Relaxed structures: Cd4HgZnS6

One point defect at a time was put into Cd4HgZnS6: S vacancy (site 1 of 6); S vacancy (site 2 of 6); Hg-on-S antisite (site 5 of 6). The perfect cell has 36 atoms. Its lattice was held, and the atoms relaxed.

A neutral S vacancy (site 1 of 6) in Cd4HgZnS6 (P3m1), 36-atom cell, relaxed in r2SCAN:
{"group": "P31m", "cell": {"a": 7.102, "c": 20.207}, "sites": [["Cd", "1a", 0, 0, 0.5003], ["Cd", "1a", 0, 0, 0.8369], ["Cd", "2b", "1/3", "2/3", 0.4868], ["Cd", "2b", "1/3", "2/3", 0.8397], ["Cd", "3c", 0, 0.2651, 0.3195], ["Cd", "3c", 0, 0.3321, 0.0115], ["Hg", "3c", 0, 0.3411, 0.6663], ["S", "1a", 0, 0, 0.6254], ["S", "1a", 0, 0, 0.9654], ["S", "2b", "1/3", "2/3", 0.2897], ["S", "2b", "1/3", "2/3", 0.6163], ["S", "2b", "1/3", "2/3", 0.9673], ["S", "3c", 0, 0.3238, 0.4472], ["S", "3c", 0, 0.3291, 0.1398], ["S", "3c", 0, 0.3354, 0.7946], ["Zn", "1a", 0, 0, 0.1615], ["Zn", "2b", "1/3", "2/3", 0.1768]]}

A neutral S vacancy (site 1 of 6) in Cd4HgZnS6 (P3m1), 36-atom cell, relaxed in PBEsol:
{"group": "P31m", "cell": {"a": 7.04, "c": 20.026}, "sites": [["Cd", "1a", 0, 0, 0.1634], ["Cd", "1a", 0, 0, 0.5], ["Cd", "2b", "1/3", "2/3", 0.1595], ["Cd", "2b", "1/3", "2/3", 0.514], ["Cd", "3c", 0, 0.6696, 0.9876], ["Cd", "3c", 0, 0.7324, 0.682], ["Hg", "3c", 0, 0.6587, 0.3339], ["S", "1a", 0, 0, 0.0352], ["S", "1a", 0, 0, 0.375], ["S", "2b", "1/3", "2/3", 0.032], ["S", "2b", "1/3", "2/3", 0.3846], ["S", "2b", "1/3", "2/3", 0.7103], ["S", "3c", 0, 0.664, 0.2059], ["S", "3c", 0, 0.671, 0.8593], ["S", "3c", 0, 0.6772, 0.5542], ["Zn", "1a", 0, 0, 0.8293], ["Zn", "2b", "1/3", "2/3", 0.8243]]}

A neutral S vacancy (site 1 of 6) in Cd4HgZnS6 (P3m1), 36-atom cell, relaxed in r2SCAN+D3(BJ)-ATM:
{"group": "P31m", "cell": {"a": 7.071, "c": 20.141}, "sites": [["Cd", "1a", 0, 0, 0.5006], ["Cd", "1a", 0, 0, 0.8365], ["Cd", "2b", "1/3", "2/3", 0.4855], ["Cd", "2b", "1/3", "2/3", 0.8406], ["Cd", "3c", 0, 0.2652, 0.3181], ["Cd", "3c", 0, 0.3306, 0.0125], ["Hg", "3c", 0, 0.3424, 0.6662], ["S", "1a", 0, 0, 0.6255], ["S", "1a", 0, 0, 0.9649], ["S", "2b", "1/3", "2/3", 0.2897], ["S", "2b", "1/3", "2/3", 0.615], ["S", "2b", "1/3", "2/3", 0.9681], ["S", "3c", 0, 0.3224, 0.4458], ["S", "3c", 0, 0.3287, 0.1407], ["S", "3c", 0, 0.3362, 0.7944], ["Zn", "1a", 0, 0, 0.1683], ["Zn", "2b", "1/3", "2/3", 0.1764]]}

A neutral S vacancy (site 2 of 6) in Cd4HgZnS6 (P3m1), 36-atom cell, relaxed in r2SCAN:
35
Lattice="-6.1505 3.551 0 -6.1505 -3.551 0 0 0 20.2073" pbc="T T T"
Cd -9.9 0.977 0.873
S -6.237 1.244 2.615
S -2.149 1.221 2.615
Zn -8.562 0.204 3.019
Zn -0.668 -0.278 3.487
Zn -4.198 0.71 3.487
S -8.368 0.092 5.459
S -4.237 0.095 5.683
S -0.155 0.063 5.683
Cd -4.182 -2.325 6.534
Cd -8.336 -2.204 6.565
Cd -6.364 1.212 6.565
S -8.272 -2.305 9.091
S -4.16 -2.337 9.075
S -6.244 1.208 9.091
Cd -4.171 0.039 10.001
Cd -0.074 0.035 10.001
Cd -8.274 0.037 10.089
S -4.076 0.008 12.539
S -6.15 3.518 12.539
S -8.152 -0.033 12.611
Hg -10.25 1.178 13.463
Hg -2.028 1.136 13.614
Hg -6.102 1.181 13.614
S -10.146 1.118 16.011
S -6 1.134 16.146
S -1.936 1.071 16.146
Cd -8.107 -0.059 16.933
Cd -3.986 -0.144 17.088
Cd -12.124 -0.034 17.088
S -8.076 -0.077 19.453
S -3.946 -0.289 19.633
S -11.977 0.003 19.633
Cd -5.979 1.106 20.202
Cd -1.901 1.067 20.202

A neutral S vacancy (site 2 of 6) in Cd4HgZnS6 (P3m1), 36-atom cell, relaxed in PBEsol:
35
Lattice="-6.0966 3.5199 0 -6.0966 -3.5199 0 0 0 20.026" pbc="T T T"
Cd -9.82 0.972 0.86
S -6.193 1.221 2.581
S -2.126 1.226 2.581
Zn -8.468 0.191 2.986
Zn -0.648 -0.269 3.448
Zn -4.159 0.688 3.448
S -8.286 0.086 5.41
S -4.196 0.089 5.64
S -0.147 0.063 5.64
Cd -4.136 -2.31 6.481
Cd -8.26 -2.189 6.509
Cd -6.303 1.201 6.509
S -8.196 -2.287 9.014
S -4.119 -2.32 9
S -6.186 1.195 9.014
Cd -4.131 0.037 9.914
Cd -0.069 0.032 9.914
Cd -8.196 0.034 10.001
S -4.04 0.008 12.432
S -6.095 3.488 12.432
S -8.082 -0.032 12.503
Hg -10.159 1.167 13.344
Hg -2.008 1.126 13.485
Hg -6.048 1.169 13.485
S -10.065 1.113 15.87
S -5.957 1.13 15.999
S -1.929 1.067 15.999
Cd -8.042 -0.055 16.781
Cd -3.961 -0.135 16.933
Cd -12.029 -0.029 16.933
S -8.016 -0.07 19.281
S -3.918 -0.291 19.459
S -11.873 0.011 19.459
Cd -5.931 1.101 20.016
Cd -1.891 1.059 20.016

A neutral S vacancy (site 2 of 6) in Cd4HgZnS6 (P3m1), 36-atom cell, relaxed in r2SCAN+D3(BJ)-ATM:
35
Lattice="-6.1234 3.5353 0 -6.1234 -3.5353 0 0 0 20.1411" pbc="T T T"
Cd -9.881 0.986 0.901
S -6.213 1.226 2.6
S -2.131 1.225 2.6
Zn -8.528 0.205 3.021
Zn -0.641 -0.27 3.457
Zn -4.173 0.682 3.457
S -8.325 0.088 5.439
S -4.209 0.082 5.653
S -0.139 0.062 5.653
Cd -4.155 -2.319 6.522
Cd -8.291 -2.203 6.534
Cd -6.324 1.204 6.534
S -8.231 -2.297 9.052
S -4.137 -2.33 9.051
S -6.213 1.199 9.052
Cd -4.149 0.041 9.968
Cd -0.073 0.03 9.968
Cd -8.229 0.032 10.059
S -4.057 0.016 12.496
S -6.128 3.498 12.496
S -8.109 -0.037 12.572
Hg -10.206 1.174 13.399
Hg -2.018 1.129 13.586
Hg -6.073 1.176 13.586
S -10.107 1.117 15.945
S -5.976 1.132 16.105
S -1.931 1.067 16.105
Cd -8.083 -0.052 16.881
Cd -3.973 -0.15 17.042
Cd -12.067 -0.027 17.042
S -8.071 -0.059 19.393
S -3.94 -0.29 19.577
S -11.929 0.014 19.577
Cd -5.969 1.105 20.13
Cd -1.904 1.074 20.13

A neutral Hg-on-S antisite (site 5 of 6) in Cd4HgZnS6 (P3m1), 36-atom cell, spin-polarized, relaxed in r2SCAN:
{"group": "P31m", "cell": {"a": 7.102, "c": 20.207}, "sites": [["Cd", "1a", 0, 0, 0.4998], ["Cd", "1a", 0, 0, 0.8169], ["Cd", "2b", "1/3", "2/3", 0.4925], ["Cd", "2b", "1/3", "2/3", 0.8376], ["Cd", "3c", 0, 0.3303, 0.3281], ["Cd", "3c", 0, 0.3499, 0.0164], ["Hg", "1a", 0, 0, 0.952], ["Hg", "3c", 0, 0.3415, 0.6639], ["S", "1a", 0, 0, 0.2834], ["S", "1a", 0, 0, 0.6242], ["S", "2b", "1/3", "2/3", 0.2868], ["S", "2b", "1/3", "2/3", 0.617], ["S", "2b", "1/3", "2/3", 0.9646], ["S", "3c", 0, 0.3292, 0.4524], ["S", "3c", 0, 0.3363, 0.1408], ["S", "3c", 0, 0.3447, 0.7898], ["Zn", "1a", 0, 0, 0.1688], ["Zn", "2b", "1/3", "2/3", 0.1727]]}

A neutral Hg-on-S antisite (site 5 of 6) in Cd4HgZnS6 (P3m1), 36-atom cell, spin-polarized, relaxed in PBEsol (doubtful):
{"group": "P31m", "cell": {"a": 7.04, "c": 20.026}, "sites": [["Cd", "1a", 0, 0, 0.1811], ["Cd", "1a", 0, 0, 0.5011], ["Cd", "2b", "1/3", "2/3", 0.1632], ["Cd", "2b", "1/3", "2/3", 0.5069], ["Cd", "3c", 0, 0.6434, 0.9837], ["Cd", "3c", 0, 0.6697, 0.6718], ["Hg", "1a", 0, 0, 0.045], ["Hg", "3c", 0, 0.6605, 0.3361], ["S", "1a", 0, 0, 0.3766], ["S", "1a", 0, 0, 0.7168], ["S", "2b", "1/3", "2/3", 0.0367], ["S", "2b", "1/3", "2/3", 0.3822], ["S", "2b", "1/3", "2/3", 0.7131], ["S", "3c", 0, 0.6573, 0.21], ["S", "3c", 0, 0.6637, 0.8596], ["S", "3c", 0, 0.67, 0.5474], ["Zn", "1a", 0, 0, 0.8321], ["Zn", "2b", "1/3", "2/3", 0.8277]]}

A neutral Hg-on-S antisite (site 5 of 6) in Cd4HgZnS6 (P3m1), 36-atom cell, spin-polarized, relaxed in r2SCAN+D3(BJ)-ATM:
{"group": "P31m", "cell": {"a": 7.071, "c": 20.141}, "sites": [["Cd", "1a", 0, 0, 0.5007], ["Cd", "1a", 0, 0, 0.8153], ["Cd", "2b", "1/3", "2/3", 0.4921], ["Cd", "2b", "1/3", "2/3", 0.8385], ["Cd", "3c", 0, 0.3302, 0.3281], ["Cd", "3c", 0, 0.347, 0.0165], ["Hg", "1a", 0, 0, 0.9503], ["Hg", "3c", 0, 0.3427, 0.6641], ["S", "1a", 0, 0, 0.2833], ["S", "1a", 0, 0, 0.6249], ["S", "2b", "1/3", "2/3", 0.2867], ["S", "2b", "1/3", "2/3", 0.6167], ["S", "2b", "1/3", "2/3", 0.9651], ["S", "3c", 0, 0.3285, 0.4524], ["S", "3c", 0, 0.336, 0.1409], ["S", "3c", 0, 0.3459, 0.7898], ["Zn", "1a", 0, 0, 0.1687], ["Zn", "2b", "1/3", "2/3", 0.1725]]}
